Orthorhombic LiCuV2O4 from first principles

The starting structure is that of LiTiO2 (Imma), with Ti replaced by V, and the Li on one of its sites replaced by Cu.

VASP relaxed the atoms and the lattice in PBE+U, with PBE PAW potentials (Li_sv, O, V_pv, Cu), a 520 eV cutoff, Gaussian smearing of 0.05 eV, U = 3.25 eV on V d and 5×5×5 k-points along the computed cell's own vectors. r2SCAN was run once at that geometry, with no U, from the same starting spins. The spins are collinear and spin–orbit coupling is left out, so no moment has an orbital part. An atom's moment is the part within a sphere round it, so the atoms' moments needn't add up to the cell's. In a test, such moments on V to Ni lay typically 0.2 to 0.4 μB from measured ordered moments. In a test, a search of spin orders like the one below ended with antiparallel spins for three in four known antiferromagnets, and with parallel ones for seven in eight ferromagnets.

Computing times, on virtual CPUs of a shared server
Method | k-points | Work | Runs | Total CPU time
PBE+U (VASP) | 5×5×5 | 1 cell of 16 atoms, relaxed | 12 | 11 h
r2SCAN (VASP) | 5×5×5 | 1 cell of 16 atoms, fixed geometry | 1 | 2.6 h
A total includes any relaxation, mostly from another method's geometry, and further runs for band edges, spin states, other properties or references, whose cells and meshes can differ.

In a metal, r2SCAN tends to overstate moments. The PBE+U formation energy is against the pure elements, each relaxed by the same method but with no U on V. It includes the fitted corrections of Wang et al. (2021) that the Materials Project uses: −0.687 eV for each O and −1.700 eV for each V. In a test on known compounds, such values lay typically 0.05 eV per atom from measured enthalpies, and over 0.18 in one case of ten. It doesn't show whether the crystal is stable against other compounds.

Property | Method and value
Net spin moment of the 16-atom cell | PBE+U gives 1.04 μB, r2SCAN gives 1.49 μB
Formation energy | PBE+U gives −1.988 eV/atom
Volume | PBE+U gives 9.82 Å³ per atom

In PBE+U the state given has antiparallel spins that don't cancel, and no gap or one of under 0.1 eV. Its spins started with sizes of 3 μB on V. The crystal was first relaxed from a start with parallel spins, and two other patterns of signs were then tried at that geometry. The lower lay 48 meV per atom of V below the first state, so it was relaxed in its turn and is the one given. The first had parallel spins, with a net moment of 9.20 μB for this cell. An order that wasn't tried may lie lower. The relaxation kept the symmetry of the atoms and their starting spins. Any distortions of under 0.02 Å were then averaged out.

The crystal is orthorhombic, Imma (No. 74), with a = 6.094 Å, b = 8.498 Å, c = 6.065 Å. These and the sites are of the conventional cell, and the computed one has 16 atoms.

Element | Site | Position | Spin moment in PBE+U (μB) | Spin moment in r2SCAN (μB)
Li | 4d | 1/4, 1/4, 3/4 | 0.00 | 0.00
O | 4e | 0, 1/4, 0.4758 | 0.00 | 0.03
O | 8g | 1/4, 0.0077, 1/4 | −0.01 | 0.05
O | 4e | 0, 1/4, 0.0058 | −0.01 | −0.02
V | 4a | 0, 0, 0 | 2.38 | 2.17
V | 4c | 1/4, 1/4, 1/4 | −1.87 | −1.83
Cu | 4b | 0, 0, 1/2 | −0.05 | 0.25